Crystal record: Ga3V3N8 (P-6)

The starting structure is that of Si3N4 (P6_3/m), with Si replaced by equal parts of Ga and V in one ordered arrangement.

Method
Structure relaxed by PBEsol in a DFT program. Relaxed separately: the machine-learned potential SevenNet-0 and r2SCAN+rVV10.

Computing times, on virtual CPUs of a shared Intel Xeon (Granite Rapids) server
Method | k-points | One run
PBEsol | 5×5×11 | 2.1 min on 1 CPU
r2SCAN+rVV10 | 5×5×11 | 1.7 min on 1 CPU
SevenNet-0 | n/a | under 1 s on 1 CPU
One run is the wall time to compute the 14-atom cell from scratch, at fixed geometry with those k-points, plus any analysis of its bands, orbitals and charges, which differs between methods.

Structure
The crystal is hexagonal (P-6). Its primitive cell in POSCAR format:
Ga3V3N8
1.0
8.1373 0 0
-4.0686 7.0471 0
0 0 3.1353
N V Ga
8 3 3
Direct
0.3333 0.6667 0.5
0.6667 0.3333 0
0.9923 0.6853 0.5
0.2953 0.963 0
0.6676 0.7047 0
0.3147 0.307 0.5
0.037 0.3324 0
0.693 0.0077 0.5
0.2364 0.8313 0.5
0.1687 0.405 0.5
0.595 0.7636 0.5
0.4103 0.2434 0
0.8331 0.5897 0
0.7566 0.1669 0

Properties
Property | Method and value
Band gap (eV) | PBEsol gives 0.06, r2SCAN+rVV10 gives 0.20
Formation energy (eV/atom) | PBEsol gives −0.530, SevenNet-0 gives −0.457, r2SCAN+rVV10 gives −0.665
Volume per atom (Å³) | PBEsol gives 12.84, SevenNet-0 gives 13.54, r2SCAN+rVV10 gives 12.81
Bulk modulus (GPa) | SevenNet-0 gives 117

Stability
At 0 K, SevenNet-0 finds it unstable, with imaginary vibration at the zone centre (down to 69i cm⁻¹).